Relaxed structures: NiFe

The amount of Cr in NiFe was varied, by putting it in place of one Fe atom in cells of 32, 16 and 8 atoms. In each cell the atoms and the lattice relaxed.

Cr substituting for Fe in NiFe (P4/mmm), 6.25% Cr, spin-polarized, relaxed in PBEsol (VASP) (doubtful):
{"group": "I4/mmm", "cell": {"a": 9.847, "c": 7.1}, "sites": [["Cr", "2a", 0, 0, 0], ["Fe", "2b", 0, 0, 0.5], ["Fe", "4c", 0, 0.5, 0], ["Fe", "8h", 0.2498, 0.2498, 0.5], ["Fe", "8i", 0, 0.2483, 0], ["Fe", "8j", 0, 0.2504, 0.5], ["Ni", "16k", 0.1251, 0.3749, 0.25], ["Ni", "16m", 0.1246, 0.1246, 0.2502]]}

Cr substituting for Fe in NiFe (P4/mmm), 12.5% Cr, spin-polarized, relaxed in PBEsol (VASP) (doubtful):
{"group": "I4/mmm", "cell": {"a": 6.937, "c": 7.14}, "sites": [["Cr", "2a", 0, 0, 0], ["Fe", "2b", 0, 0, 0.5], ["Fe", "4c", 0, 0.5, 0], ["Fe", "8h", 0.2477, 0.2477, 0], ["Ni", "16n", 0, 0.2494, 0.2507]]}
